Relaxed structures: MgZn5O6

In MgZn5O6, every Mg atom was replaced by Ca, Cu or Cd. Each began in the structure of MgZn5O6, and the atoms and the lattice relaxed within its symmetry.

CdZn5O6 (P31m), relaxed in PBE (VASP):
{"group": "P31m", "cell": {"a": 5.802, "c": 5.388}, "sites": [["Cd", "1a", 0, 0, 0.4975], ["O", "1a", 0, 0, 0.9167], ["O", "2b", "1/3", "2/3", 0.8754], ["O", "3c", 0, 0.3624, 0.3711], ["Zn", "2b", "1/3", "2/3", 0.5016], ["Zn", "3c", 0, 0.3414, 0.0001]]}

CdZn5O6 (P31m), held on the lattice of MgZn5O6, relaxed in PBE (VASP):
{"group": "P31m", "cell": {"a": 5.694, "c": 5.285}, "sites": [["Cd", "1a", 0, 0, 0.4981], ["O", "1a", 0, 0, 0.9182], ["O", "2b", "1/3", "2/3", 0.8757], ["O", "3c", 0, 0.363, 0.3706], ["Zn", "2b", "1/3", "2/3", 0.5025], ["Zn", "3c", 0, 0.3414, 0.9991]]}
